Crystal record: Co4PtNi5 (C2/m)

This crystal was modelled from Fe4PtNi5 (C2/m) by replacing Fe by Co.

The geometry is from PBEsol (VASP, 500 eV cutoff) under symmetry constraints. Single-point runs followed with r2SCAN (VASP). Values from the machine-learned potential SevenNet-0 follow a separate relaxation.

Computing times, on virtual CPUs of a shared Intel Xeon server
Method | k-points | One run
PBEsol (VASP) | 9×7×9 | 3.4 min on 16 CPUs
r2SCAN (VASP) | 9×7×9 | 15 min on 16 CPUs
SevenNet-0 | n/a | under 1 s on 1 CPU
One run is the wall time to compute the 10-atom cell from scratch, at fixed geometry with those k-points, plus any analysis of its bands, orbitals and charges, which differs between methods.

The density of states is a broadened average over interpolated bands, and can be 20% or more from the value at the Fermi level itself. The spins were started parallel, and another order may lie lower.

Property | Method and value
Formation energy (eV/atom) | PBEsol gives −0.015, SevenNet-0 gives 0.007
Spin moment per atom (μB) | PBEsol gives 1.04, r2SCAN gives 1.14
Volume per atom (Å³) | PBEsol gives 10.92, SevenNet-0 gives 11.38
Bulk modulus (GPa) | SevenNet-0 gives 223
Density of states at E_F (states/eV per atom) | PBEsol gives 1.12, r2SCAN gives 0.85

It has no band gap in PBEsol, and the states at the Fermi level are mainly Co d and Ni d.

At 0 K, SevenNet-0 finds no imaginary vibration in a supercell of 80 atoms.

The crystal is monoclinic (C2/m). Its primitive cell in extended XYZ format, in Å:
10
Lattice="0 3.4821 0 -0.9408 0 4.9098 6.3782 -1.7411 0.059" pbc="T T T"
Co 2.009 0 2.972
Co 3.429 1.741 1.997
Co 4.844 0 0.997
Co 0.593 1.741 3.972
Ni 0 0 0
Ni 2.481 0 0.512
Ni 2.956 1.741 4.456
Ni 4.379 0 3.517
Ni 1.058 1.741 1.452
Pt -0.47 0 2.455